Relaxed structures: K2Te

In K2Te, every K atom was replaced by Na, Rb or Cs. Each began in the structure of K2Te, and the atoms and the lattice relaxed within its symmetry.

Na2Te (P63/mmc), unstable to distortion according to a learned potential, relaxed in LDA (Quantum ESPRESSO):
{"group": "P6_3/mmc", "cell": {"a": 5.096, "c": 6.823}, "sites": [["Na", "2a", 0, 0, 0], ["Na", "2c", "1/3", "2/3", 0.25], ["Te", "2d", "1/3", "2/3", 0.75]]}

Rb2Te (P63/mmc), unstable to distortion according to a learned potential, relaxed in LDA (Quantum ESPRESSO):
{"group": "P6_3/mmc", "cell": {"a": 5.909, "c": 7.58}, "sites": [["Rb", "2a", 0, 0, 0], ["Rb", "2c", "1/3", "2/3", 0.25], ["Te", "2d", "1/3", "2/3", 0.75]]}

Cs2Te (P63/mmc), unstable to distortion according to a learned potential, relaxed in LDA (Quantum ESPRESSO):
{"group": "P6_3/mmc", "cell": {"a": 6.161, "c": 7.836}, "sites": [["Cs", "2a", 0, 0, 0], ["Cs", "2c", "1/3", "2/3", 0.25], ["Te", "2d", "1/3", "2/3", 0.75]]}

Rb2Te (P63/mmc), held on the lattice of K2Te, relaxed in LDA (Quantum ESPRESSO):
{"group": "P6_3/mmc", "cell": {"a": 5.665, "c": 7.327}, "sites": [["Rb", "2a", 0, 0, 0], ["Rb", "2c", "1/3", "2/3", 0.25], ["Te", "2d", "1/3", "2/3", 0.75]]}
